Relaxed structures: Nb2W8Mo

Films of Nb2W8Mo with (001) faces were cut to different thicknesses. Each has the bulk's composition, and bare surfaces. Indices refer to the conventional cell of the ordered crystal (C2/m). The in-plane lattice was held at the bulk's, and all atoms relaxed.

Nb2W8Mo (C2/m), relaxed in PBEsol:
{"group": "C2/m", "cell": {"a": 16.194, "b": 3.163, "c": 7.09, "beta": 105.19}, "sites": [["Mo", "2a", 0, 0, 0], ["Nb", "4i", 0.2266, 0.5, 0.6381], ["W", "4i", 0.0445, 0.5, 0.7266], ["W", "4i", 0.0892, 0, 0.4517], ["W", "4i", 0.1344, 0.5, 0.1774], ["W", "4i", 0.1808, 0, 0.9098]]}

The (001) surface of Nb2W8Mo (C2/m), 6.8 Å film, relaxed in r2SCAN:
11
Lattice="3.1811 0 0 -1.5905 8.1372 0 0 0 19.182" pbc="T T F"
W 1.591 5.69 6.708
Nb 1.591 2.536 7.194
W 0 7.454 7.714
W 0 4.391 8.37
W 0 1.237 8.901
Mo 1.591 6.271 9.591
W 1.591 3.167 10.281
W 1.591 0.013 10.812
W 0 5.087 11.468
Nb 0 1.868 11.988
W 1.591 6.851 12.474

The (001) surface of Nb2W8Mo (C2/m), 6.8 Å film, relaxed in PBEsol:
11
Lattice="3.1627 0 0 -1.5814 8.097 0 0 0 19.182" pbc="T T F"
W 1.581 5.651 6.733
Nb 1.581 2.545 7.186
W 0 7.432 7.718
W 0 4.363 8.391
W 0 1.231 8.901
Mo 1.581 6.24 9.591
W 1.581 3.151 10.281
W 1.581 0.019 10.791
W 0 5.047 11.464
Nb 0 1.837 11.996
W 1.581 6.828 12.449

The (001) surface of Nb2W8Mo (C2/m), 13.7 Å film, relaxed in r2SCAN:
22
Lattice="3.1811 0 0 -1.5905 8.1372 0 0 0 26.0245" pbc="T T F"
W 1.591 5.713 6.685
Nb 1.591 2.535 7.145
W 0 7.453 7.716
W 0 4.402 8.347
W 0 1.246 8.914
Mo 1.591 6.28 9.605
W 1.591 3.165 10.202
W 1.591 0.005 10.79
W 0 5.038 11.46
Nb 0 1.903 12.058
W 1.591 6.874 12.688
W 1.591 3.8 13.336
Nb 1.591 0.634 13.966
W 0 5.636 14.565
W 0 2.532 15.234
W 1.591 7.51 15.823
Mo 1.591 4.394 16.42
W 1.591 1.291 17.111
W 0 6.272 17.677
W 0 3.222 18.309
Nb 0 0.003 18.879
W 1.591 4.962 19.339

The (001) surface of Nb2W8Mo (C2/m), 13.7 Å film, relaxed in PBEsol:
22
Lattice="3.1627 0 0 -1.5814 8.097 0 0 0 26.0245" pbc="T T F"
W 1.581 5.677 6.72
Nb 1.581 2.524 7.168
W 0 7.427 7.745
W 0 4.379 8.377
W 0 1.24 8.936
Mo 1.581 6.249 9.621
W 1.581 3.146 10.219
W 1.581 0.009 10.803
W 0 5.012 11.469
Nb 0 1.892 12.068
W 1.581 6.844 12.689
W 1.581 3.778 13.335
Nb 1.581 0.633 13.956
W 0 5.609 14.555
W 0 2.515 15.222
W 1.581 7.476 15.806
Mo 1.581 4.372 16.404
W 1.581 1.285 17.088
W 0 6.243 17.648
W 0 3.194 18.28
Nb 0 0.001 18.857
W 1.581 4.944 19.304

The (001) surface of Nb2W8Mo (C2/m), 20.5 Å film, relaxed in r2SCAN:
33
Lattice="3.1811 0 0 -1.5905 8.1372 0 0 0 32.867" pbc="T T F"
W 1.591 5.729 6.665
Nb 1.591 2.562 7.13
W 0 7.464 7.694
W 0 4.414 8.331
W 0 1.258 8.892
Mo 1.591 6.286 9.592
W 1.591 3.17 10.182
W 1.591 0.01 10.768
W 0 5.043 11.441
Nb 0 1.909 12.036
W 1.591 6.879 12.671
W 1.591 3.8 13.326
Nb 1.591 0.632 13.938
W 0 5.642 14.549
W 0 2.549 15.213
W 1.591 7.512 15.818
Mo 1.591 4.404 16.433
W 1.591 1.296 17.049
W 0 6.259 17.654
W 0 3.166 18.318
Nb 0 0.038 18.929
W 1.591 5.007 19.541
W 1.591 1.929 20.196
Nb 0 6.898 20.831
W 0 3.764 21.426
W 0 0.66 22.099
W 1.591 5.638 22.685
Mo 1.591 2.522 23.275
W 0 7.55 23.975
W 0 4.394 24.536
W 0 1.343 25.172
Nb 1.591 6.246 25.737
W 1.591 3.079 26.202

The (001) surface of Nb2W8Mo (C2/m), 20.5 Å film, relaxed in PBEsol:
33
Lattice="3.1627 0 0 -1.5814 8.097 0 0 0 32.867" pbc="T T F"
W 1.581 5.691 6.722
Nb 1.581 2.545 7.172
W 0 7.437 7.743
W 0 4.388 8.379
W 0 1.249 8.935
Mo 1.581 6.254 9.626
W 1.581 3.151 10.218
W 1.581 0.014 10.801
W 0 5.018 11.47
Nb 0 1.898 12.065
W 1.581 6.848 12.69
W 1.581 3.778 13.343
Nb 1.581 0.632 13.951
W 0 5.614 14.56
W 0 2.535 15.218
W 1.581 7.477 15.818
Mo 1.581 4.382 16.433
W 1.581 1.287 17.049
W 0 6.229 17.648
W 0 3.15 18.307
Nb 0 0.035 18.916
W 1.581 4.986 19.524
W 1.581 1.916 20.176
Nb 0 6.866 20.802
W 0 3.746 21.397
W 0 0.653 22.066
W 1.581 5.614 22.649
Mo 1.581 2.51 23.241
W 0 7.515 23.932
W 0 4.376 24.488
W 0 1.327 25.124
Nb 1.581 6.219 25.695
W 1.581 3.074 26.145
